Relaxed structures: Ba6IrO2

In Ba6IrO2, one Ba atom in 18 (next to 3 O) was replaced by Ca, Sr or La. All runs used one cell of 27 atoms, in which the atoms and the lattice relaxed.

Ba6IrO2 (C2/m), relaxed in PBEsol (our DFT code):
{"group": "C2/m", "cell": {"a": 14.637, "b": 4.352, "c": 11.978, "beta": 96.52}, "sites": [["Ba", "4i", 0.1048, 0, 0.2414], ["Ba", "4i", 0.121, 0.5, 0.9334], ["Ba", "4i", 0.1792, 0, 0.588], ["Ir", "2a", 0, 0, 0], ["O", "4i", 0.2298, 0, 0.3966]]}

Ba6IrO2 (C2/m), relaxed in HSE06 (our DFT code):
{"group": "C2/m", "cell": {"a": 15.156, "b": 4.446, "c": 12.402, "beta": 98.58}, "sites": [["Ba", "4i", 0.1089, 0, 0.2412], ["Ba", "4i", 0.1155, 0.5, 0.9356], ["Ba", "4i", 0.1825, 0, 0.5831], ["Ir", "2a", 0, 0, 0], ["O", "4i", 0.2294, 0, 0.398]]}

Ba6IrO2 (C2/m), relaxed in rev-vdW-DF2 (CP2K):
{"group": "C2/m", "cell": {"a": 14.899, "b": 4.435, "c": 12.106, "beta": 94.86}, "sites": [["Ba", "4i", 0.1007, 0, 0.2418], ["Ba", "4i", 0.1235, 0.5, 0.9306], ["Ba", "4i", 0.1784, 0, 0.5905], ["Ir", "2a", 0, 0, 0], ["O", "4i", 0.2293, 0, 0.3936]]}

Ca substituting for Ba (next to 3 O) in Ba6IrO2 (C2/m), 1 in 18, relaxed in r2SCAN (our DFT code):
27
Lattice="-7.4771 -6.5862 0.0441 -7.4771 6.5862 0.0441 1.3922 0 -12.0846" pbc="T T T"
Ir 1.388 0 -12.053
Ba -7.954 -4.386 -11.218
Ba -7.933 0 -11.152
Ba -7.954 4.386 -11.218
Ba -4.777 -2.201 -9.146
Ba -4.777 2.201 -9.146
Ba -12.348 0 -9.011
O -3.188 -2.224 -7.236
O -10.691 0 -7.193
O -3.188 2.224 -7.236
Ba -9.331 -2.177 -7.019
Ba -1.89 0 -7.017
Ba -9.331 2.177 -7.019
Ca -11.398 0 -5.081
Ba -4.231 -2.268 -4.96
Ba -4.231 2.268 -4.96
O -10.414 -2.023 -4.736
O -2.939 0 -4.737
O -10.414 2.023 -4.736
Ba -1.241 0 -2.947
Ba -8.82 -2.135 -2.847
Ba -8.82 2.135 -2.847
Ba -5.628 -4.41 -0.829
Ba -5.608 0 -0.828
Ba -5.628 4.41 -0.829
Ir -7.48 -2.185 0.023
Ir -7.48 2.185 0.023

Ca substituting for Ba (next to 3 O) in Ba6IrO2 (C2/m), 1 in 18, relaxed in PBEsol (our DFT code):
27
Lattice="-7.2693 -6.4779 -0.0237 -7.2693 6.4779 -0.0237 1.2458 0 -11.7755" pbc="T T T"
Ir 1.242 0 -11.764
Ba -7.889 -4.315 -11.034
Ba -7.87 0 -10.973
Ba -7.889 4.315 -11.034
Ba -4.798 -2.164 -8.952
Ba -4.798 2.164 -8.952
Ba -12.147 0 -8.901
O -3.184 -2.181 -7.086
O -10.481 0 -7.115
O -3.184 2.181 -7.086
Ba -9.135 -2.142 -6.972
Ba -9.135 2.142 -6.972
Ba -1.889 0 -6.907
Ca -11.162 0 -5.008
Ba -4.175 -2.223 -4.816
Ba -4.175 2.223 -4.816
O -10.172 -2.005 -4.698
O -10.172 2.005 -4.698
O -2.885 0 -4.632
Ba -8.527 -2.106 -2.873
Ba -1.129 0 -2.913
Ba -8.527 2.106 -2.873
Ba -5.404 -4.337 -0.842
Ba -5.391 0 -0.845
Ba -5.404 4.337 -0.842
Ir -7.265 -2.152 -0.046
Ir -7.265 2.152 -0.046

Ca substituting for Ba (next to 3 O) in Ba6IrO2 (C2/m), 1 in 18, relaxed in HSE06 (our DFT code):
27
Lattice="-7.538 -6.6237 0.1172 -7.538 6.6237 0.1172 1.5212 0 -12.1877" pbc="T T T"
Ir 1.511 0 -12.166
Ba -7.89 -4.413 -11.274
Ba -7.89 4.413 -11.274
Ba -7.874 0 -11.216
Ba -4.762 -2.215 -9.146
Ba -4.762 2.215 -9.146
Ba -12.382 0 -8.946
O -3.177 -2.237 -7.245
O -3.177 2.237 -7.245
O -10.728 0 -7.138
Ba -1.894 0 -7.055
Ba -9.389 -2.192 -6.987
Ba -9.389 2.192 -6.987
Ba -4.16 -2.279 -4.96
Ca -11.375 0 -5.012
Ba -4.16 2.279 -4.96
O -2.881 0 -4.77
O -10.404 -2.039 -4.691
O -10.404 2.039 -4.691
Ba -1.211 0 -2.965
Ba -8.833 -2.155 -2.797
Ba -8.833 2.155 -2.797
Ba -5.69 -4.432 -0.716
Ba -5.678 0 -0.711
Ba -5.69 4.432 -0.716
Ir -7.547 -2.2 0.109
Ir -7.547 2.2 0.109

Sr substituting for Ba (next to 3 O) in Ba6IrO2 (C2/m), 1 in 18, relaxed in r2SCAN (our DFT code):
27
Lattice="-7.4886 -6.6144 0.0535 -7.4886 6.6144 0.0535 1.4086 0 -12.1251" pbc="T T T"
Ir 1.404 0 -12.1
Ba -7.94 -4.407 -11.237
Ba -7.926 0 -11.208
Ba -7.94 4.407 -11.237
Ba -4.771 -2.208 -9.172
Ba -4.771 2.208 -9.172
Ba -12.317 0 -9.06
O -3.182 -2.214 -7.273
O -3.182 2.214 -7.273
O -10.686 0 -7.223
Ba -9.352 -2.192 -7.017
Ba -1.867 0 -7.044
Ba -9.352 2.192 -7.017
Ba -4.228 -2.238 -4.988
Sr -11.575 0 -4.999
Ba -4.228 2.238 -4.988
O -2.915 0 -4.761
O -10.411 -2.136 -4.73
O -10.411 2.136 -4.73
Ba -8.806 -2.177 -2.855
Ba -1.253 0 -2.934
Ba -8.806 2.177 -2.855
Ba -5.635 -4.424 -0.812
Ba -5.629 0 -0.812
Ba -5.635 4.424 -0.812
Ir -7.489 -2.202 0.036
Ir -7.489 2.202 0.036

Sr substituting for Ba (next to 3 O) in Ba6IrO2 (C2/m), 1 in 18, relaxed in PBEsol (our DFT code):
27
Lattice="-7.2829 -6.5008 -0.0017 -7.2829 6.5008 -0.0017 1.2825 0 -11.8484" pbc="T T T"
Ir 1.277 0 -11.834
Ba -7.863 -4.332 -11.063
Ba -7.863 4.332 -11.063
Ba -7.853 0 -11.033
Ba -4.767 -2.169 -8.996
Ba -12.097 0 -8.955
Ba -4.767 2.169 -8.996
O -3.157 -2.175 -7.137
O -10.454 0 -7.148
O -3.157 2.175 -7.137
Ba -9.13 -2.156 -6.969
Ba -9.13 2.156 -6.969
Ba -1.849 0 -6.943
Ba -4.165 -2.196 -4.866
Sr -11.316 0 -4.936
Ba -4.165 2.196 -4.866
O -10.153 -2.108 -4.695
O -2.86 0 -4.673
O -10.153 2.108 -4.695
Ba -8.524 -2.143 -2.863
Ba -1.172 0 -2.89
Ba -8.524 2.143 -2.863
Ba -5.427 -4.345 -0.818
Ba -5.422 0 -0.82
Ba -5.427 4.345 -0.818
Ir -7.284 -2.163 -0.014
Ir -7.284 2.163 -0.014

Sr substituting for Ba (next to 3 O) in Ba6IrO2 (C2/m), 1 in 18, relaxed in HSE06 (our DFT code):
27
Lattice="-7.5492 -6.6493 0.1243 -7.5492 6.6493 0.1243 1.5339 0 -12.2227" pbc="T T T"
Ir 1.531 0 -12.211
Ba -7.876 -4.432 -11.298
Ba -7.87 0 -11.266
Ba -7.876 4.432 -11.298
Ba -4.764 -2.219 -9.165
Ba -4.764 2.219 -9.165
Ba -12.358 0 -8.996
O -3.176 -2.227 -7.278
O -3.176 2.227 -7.278
O -10.736 0 -7.162
Ba -1.875 0 -7.085
Ba -9.416 -2.204 -6.984
Ba -9.416 2.204 -6.984
Ba -4.154 -2.249 -4.981
Ba -4.154 2.249 -4.981
Sr -11.561 0 -4.927
O -2.852 0 -4.79
O -10.408 -2.147 -4.684
O -10.408 2.147 -4.684
Ba -1.206 0 -2.964
Ba -8.821 -2.19 -2.806
Ba -8.821 2.19 -2.806
Ba -5.693 -4.443 -0.702
Ba -5.69 0 -0.699
Ba -5.693 4.443 -0.702
Ir -7.552 -2.212 0.117
Ir -7.552 2.212 0.117

Sr substituting for Ba (next to 3 O) in Ba6IrO2 (C2/m), 1 in 18, relaxed in rev-vdW-DF2 (CP2K):
27
Lattice="-7.4205 -6.6261 -0.1233 -7.4205 6.6261 -0.1233 1.1108 0 -11.9531" pbc="T T T"
Ba -8.218 -4.415 -11.287
Ba -8.208 0 -11.261
Ba -8.218 4.415 -11.287
Ba -5.077 -2.21 -9.168
Ba -12.532 0 -9.248
Ba -5.077 2.21 -9.168
O -10.791 0 -7.408
O -3.36 -2.211 -7.292
O -3.36 2.211 -7.292
Ba -9.423 -2.202 -7.224
Ba -9.423 2.202 -7.224
Ba -2.005 0 -7.081
Sr -11.616 0 -5.143
Ba -4.349 -2.237 -4.938
O -10.444 -2.136 -4.859
O -10.444 2.136 -4.859
Ba -4.349 2.237 -4.938
O -2.997 0 -4.718
Ba -8.662 -2.184 -3.048
Ba -1.159 0 -2.961
Ba -8.662 2.184 -3.048
Ba -5.48 -4.43 -0.964
Ba -5.475 0 -0.96
Ba -5.48 4.43 -0.964
Ir -14.83 0 -0.25
Ir -7.402 -2.207 -0.15
Ir -7.402 2.207 -0.15

La substituting for Ba (next to 3 O) in Ba6IrO2 (C2/m), 1 in 18, relaxed in r2SCAN (our DFT code):
27
Lattice="-7.4079 -6.6219 0.1061 -7.4079 6.6219 0.1061 1.4797 0 -12.1954" pbc="T T T"
Ir 1.466 0 -12.185
Ba -7.786 -4.401 -11.255
Ba -7.786 4.401 -11.255
Ba -7.758 0 -11.237
Ba -4.618 -2.211 -9.19
Ba -4.618 2.211 -9.19
Ba -12.104 0 -9.124
O -3.05 -2.252 -7.236
O -3.05 2.252 -7.236
O -10.594 0 -7.057
Ba -9.147 -2.219 -6.982
Ba -1.758 0 -7.029
Ba -9.147 2.219 -6.982
Ba -4.182 -2.222 -5.002
La -11.447 0 -5.003
Ba -4.182 2.222 -5.002
O -2.912 0 -4.785
O -10.346 -1.957 -4.7
O -10.346 1.957 -4.7
Ba -1.248 0 -2.935
Ba -8.679 -2.173 -2.769
Ba -8.679 2.173 -2.769
Ba -5.545 -4.43 -0.776
Ba -5.525 0 -0.764
Ba -5.545 4.43 -0.776
Ir -7.391 -2.205 0.077
Ir -7.391 2.205 0.077

La substituting for Ba (next to 3 O) in Ba6IrO2 (C2/m), 1 in 18, relaxed in PBEsol (our DFT code):
27
Lattice="-7.2041 -6.5086 0.048 -7.2041 6.5086 0.048 1.3475 0 -11.9093" pbc="T T T"
Ir 1.335 0 -11.907
Ba -7.709 -4.327 -11.066
Ba -7.686 0 -11.056
Ba -7.709 4.327 -11.066
Ba -4.608 -2.171 -9.018
Ba -11.884 0 -9.002
Ba -4.608 2.171 -9.018
O -3.021 -2.209 -7.102
O -3.021 2.209 -7.102
O -10.354 0 -6.976
Ba -8.929 -2.179 -6.927
Ba -1.737 0 -6.918
Ba -8.929 2.179 -6.927
Ba -4.13 -2.184 -4.885
La -11.199 0 -4.933
Ba -4.13 2.184 -4.885
O -10.105 -1.944 -4.664
O -2.869 0 -4.692
O -10.105 1.944 -4.664
Ba -1.186 0 -2.882
Ba -8.414 -2.145 -2.78
Ba -8.414 2.145 -2.78
Ba -5.341 -4.355 -0.792
Ba -5.326 0 -0.785
Ba -5.341 4.355 -0.792
Ir -7.185 -2.169 0.023
Ir -7.185 2.169 0.023

La substituting for Ba (next to 3 O) in Ba6IrO2 (C2/m), 1 in 18, relaxed in HSE06 (our DFT code):
27
Lattice="-7.4583 -6.6563 0.1564 -7.4583 6.6563 0.1564 1.5716 0 -12.2646" pbc="T T T"
Ba -7.744 -4.427 -11.296
Ba -7.721 0 -11.26
Ba -7.744 4.427 -11.296
Ba -4.605 -2.224 -9.187
Ba -4.605 2.224 -9.187
Ba -12.14 0 -9.087
O -3.041 -2.267 -7.237
O -3.041 2.267 -7.237
Ba -1.763 0 -7.054
Ba -9.197 -2.236 -6.954
O -10.634 0 -7.026
Ba -9.197 2.236 -6.954
Ba -4.136 -2.225 -5.004
La -11.442 0 -4.97
Ba -4.136 2.225 -5.004
O -2.879 0 -4.809
O -10.344 -1.947 -4.668
O -10.344 1.947 -4.668
Ba -1.226 0 -2.955
Ba -8.708 -2.183 -2.725
Ba -8.708 2.183 -2.725
Ba -5.603 -4.448 -0.703
Ba -5.586 0 -0.68
Ba -5.603 4.448 -0.703
Ir -0.014 0 -0.003
Ir -7.448 -2.215 0.141
Ir -7.448 2.215 0.141
